Relaxed structures: Sc4GeTe7

In Sc4GeTe7, one Te atom in 21 (site 4 of 4) was replaced by As, Sb or I. All runs used one cell of 36 atoms, in which the atoms and the lattice relaxed.

Sc4GeTe7 (P-3m1), relaxed in r2SCAN+rVV10 (VASP):
{"group": "P-3m1", "cell": {"a": 4.146, "c": 23.859}, "sites": [["Ge", "1b", 0, 0, 0.5], ["Sc", "2d", "1/3", "2/3", 0.0796], ["Sc", "2d", "1/3", "2/3", 0.3465], ["Te", "1a", 0, 0, 0], ["Te", "2c", 0, 0, 0.2828], ["Te", "2d", "1/3", "2/3", 0.573], ["Te", "2d", "1/3", "2/3", 0.8564]]}

As substituting for Te (site 4 of 4) in Sc4GeTe7 (P-3m1), 1 in 21, relaxed in r2SCAN+rVV10 (VASP):
{"group": "P-31m", "cell": {"a": 7.157, "c": 23.524}, "sites": [["As", "1a", 0, 0, 0], ["Ge", "1b", 0, 0, 0.5], ["Ge", "2d", "1/3", "2/3", 0.5], ["Sc", "6k", 0, 0.3145, 0.0739], ["Sc", "6k", 0, 0.3329, 0.344], ["Te", "2c", "1/3", "2/3", 0], ["Te", "2e", 0, 0, 0.2788], ["Te", "4h", "1/3", "2/3", 0.2792], ["Te", "6k", 0, 0.3334, 0.5743], ["Te", "6k", 0, 0.3427, 0.8595]]}

As substituting for Te (site 4 of 4) in Sc4GeTe7 (P-3m1), 1 in 21, relaxed in rev-vdW-DF2 (VASP):
{"group": "P-31m", "cell": {"a": 7.126, "c": 23.393}, "sites": [["As", "1a", 0, 0, 0], ["Ge", "1b", 0, 0, 0.5], ["Ge", "2d", "1/3", "2/3", 0.5], ["Sc", "6k", 0, 0.3146, 0.0739], ["Sc", "6k", 0, 0.3328, 0.3425], ["Te", "2c", "1/3", "2/3", 0], ["Te", "2e", 0, 0, 0.2761], ["Te", "4h", "1/3", "2/3", 0.2765], ["Te", "6k", 0, 0.3334, 0.576], ["Te", "6k", 0, 0.3429, 0.8584]]}

Sb substituting for Te (site 4 of 4) in Sc4GeTe7 (P-3m1), 1 in 21, relaxed in r2SCAN+rVV10 (VASP):
{"group": "P-31m", "cell": {"a": 7.187, "c": 23.642}, "sites": [["Ge", "1b", 0, 0, 0.5], ["Ge", "2d", "1/3", "2/3", 0.5], ["Sb", "1a", 0, 0, 0], ["Sc", "6k", 0, 0.328, 0.0772], ["Sc", "6k", 0, 0.3331, 0.3453], ["Te", "2c", "1/3", "2/3", 0], ["Te", "2e", 0, 0, 0.2811], ["Te", "4h", "1/3", "2/3", 0.2812], ["Te", "6k", 0, 0.3334, 0.5736], ["Te", "6k", 0, 0.3359, 0.8574]]}

Sb substituting for Te (site 4 of 4) in Sc4GeTe7 (P-3m1), 1 in 21, relaxed in rev-vdW-DF2 (VASP):
{"group": "P-31m", "cell": {"a": 7.155, "c": 23.523}, "sites": [["Ge", "1b", 0, 0, 0.5], ["Ge", "2d", "1/3", "2/3", 0.5], ["Sb", "1a", 0, 0, 0], ["Sc", "6k", 0, 0.3283, 0.0772], ["Sc", "6k", 0, 0.3332, 0.3437], ["Te", "2c", "1/3", "2/3", 0], ["Te", "2e", 0, 0, 0.2784], ["Te", "4h", "1/3", "2/3", 0.2785], ["Te", "6k", 0, 0.3334, 0.5753], ["Te", "6k", 0, 0.3358, 0.8564]]}

I substituting for Te (site 4 of 4) in Sc4GeTe7 (P-3m1), 1 in 21, spin-polarized, relaxed in r2SCAN+rVV10 (VASP):
{"group": "P-31m", "cell": {"a": 7.187, "c": 23.917}, "sites": [["Ge", "1b", 0, 0, 0.5], ["Ge", "2d", "1/3", "2/3", 0.5], ["I", "1a", 0, 0, 0], ["Sc", "6k", 0, 0.3337, 0.347], ["Sc", "6k", 0, 0.3499, 0.0813], ["Te", "2c", "1/3", "2/3", 0], ["Te", "2e", 0, 0, 0.2837], ["Te", "4h", "1/3", "2/3", 0.2833], ["Te", "6k", 0, 0.3237, 0.8555], ["Te", "6k", 0, 0.3333, 0.5728]]}

I substituting for Te (site 4 of 4) in Sc4GeTe7 (P-3m1), 1 in 21, spin-polarized, relaxed in rev-vdW-DF2 (VASP):
{"group": "P-31m", "cell": {"a": 7.155, "c": 23.783}, "sites": [["Ge", "1b", 0, 0, 0.5], ["Ge", "2d", "1/3", "2/3", 0.5], ["I", "1a", 0, 0, 0], ["Sc", "6k", 0, 0.3337, 0.3453], ["Sc", "6k", 0, 0.3499, 0.0812], ["Te", "2c", "1/3", "2/3", 0], ["Te", "2e", 0, 0, 0.2808], ["Te", "4h", "1/3", "2/3", 0.2806], ["Te", "6k", 0, 0.3238, 0.8544], ["Te", "6k", 0, 0.3333, 0.5745]]}
